Relaxed structures: ZrTiN2

In ZrTiN2, every Ti atom was replaced by V, Cr or Hf. Each began in the structure of ZrTiN2, and the atoms and the lattice relaxed within its symmetry.

ZrTiN2 (P-6m2), relaxed in AM05 (VASP):
{"group": "P-6m2", "cell": {"a": 3.046, "c": 5.251}, "sites": [["N", "2h", "1/3", "2/3", 0.2372], ["Ti", "1e", "2/3", "1/3", 0], ["Zr", "1b", 0, 0, 0.5]]}

ZrTiN2 (P-6m2), relaxed in r2SCAN+rVV10 (VASP):
{"group": "P-6m2", "cell": {"a": 3.063, "c": 5.298}, "sites": [["N", "2h", "1/3", "2/3", 0.2376], ["Ti", "1e", "2/3", "1/3", 0], ["Zr", "1b", 0, 0, 0.5]]}

ZrVN2 (P-6m2), relaxed in AM05 (VASP):
{"group": "P-6m2", "cell": {"a": 2.95, "c": 5.314}, "sites": [["N", "2h", "1/3", "2/3", 0.2283], ["V", "1e", "2/3", "1/3", 0], ["Zr", "1b", 0, 0, 0.5]]}

ZrVN2 (P-6m2), relaxed in r2SCAN+rVV10 (VASP):
{"group": "P-6m2", "cell": {"a": 2.967, "c": 5.365}, "sites": [["N", "2h", "1/3", "2/3", 0.2288], ["V", "1e", "2/3", "1/3", 0], ["Zr", "1b", 0, 0, 0.5]]}

ZrCrN2 (P-6m2), spin-polarized, relaxed in PBE (Quantum ESPRESSO) (doubtful):
{"group": "P-6m2", "cell": {"a": 3.064, "c": 5.211}, "sites": [["Cr", "1e", "2/3", "1/3", 0], ["N", "2h", "1/3", "2/3", 0.2351], ["Zr", "1b", 0, 0, 0.5]]}

ZrCrN2 (P-6m2), spin-polarized, relaxed in AM05 (VASP):
{"group": "P-6m2", "cell": {"a": 2.997, "c": 5.145}, "sites": [["Cr", "1e", "2/3", "1/3", 0], ["N", "2h", "1/3", "2/3", 0.2295], ["Zr", "1b", 0, 0, 0.5]]}

ZrCrN2 (P-6m2), spin-polarized, relaxed in r2SCAN+rVV10 (VASP):
{"group": "P-6m2", "cell": {"a": 3.064, "c": 5.249}, "sites": [["Cr", "1e", "2/3", "1/3", 0], ["N", "2h", "1/3", "2/3", 0.2373], ["Zr", "1b", 0, 0, 0.5]]}

ZrHfN2 (P-6m2), relaxed in AM05 (VASP):
{"group": "P-6m2", "cell": {"a": 3.138, "c": 5.406}, "sites": [["Hf", "1e", "2/3", "1/3", 0], ["N", "2h", "1/3", "2/3", 0.2459], ["Zr", "1b", 0, 0, 0.5]]}

ZrHfN2 (P-6m2), relaxed in r2SCAN+rVV10 (VASP):
{"group": "P-6m2", "cell": {"a": 3.154, "c": 5.448}, "sites": [["Hf", "1e", "2/3", "1/3", 0], ["N", "2h", "1/3", "2/3", 0.2451], ["Zr", "1b", 0, 0, 0.5]]}

ZrVN2 (P-6m2), held on the lattice of ZrTiN2, relaxed in PBE (Quantum ESPRESSO):
{"group": "P-6m2", "cell": {"a": 3.076, "c": 5.313}, "sites": [["N", "2h", "1/3", "2/3", 0.2315], ["V", "1e", "2/3", "1/3", 0], ["Zr", "1b", 0, 0, 0.5]]}

ZrVN2 (P-6m2), held on the lattice of ZrTiN2, relaxed in AM05 (VASP):
{"group": "P-6m2", "cell": {"a": 3.046, "c": 5.25}, "sites": [["N", "2h", "1/3", "2/3", 0.2311], ["V", "1e", "2/3", "1/3", 0], ["Zr", "1b", 0, 0, 0.5]]}

ZrVN2 (P-6m2), held on the lattice of ZrTiN2, relaxed in r2SCAN+rVV10 (VASP):
{"group": "P-6m2", "cell": {"a": 3.063, "c": 5.297}, "sites": [["N", "2h", "1/3", "2/3", 0.2319], ["V", "1e", "2/3", "1/3", 0], ["Zr", "1b", 0, 0, 0.5]]}
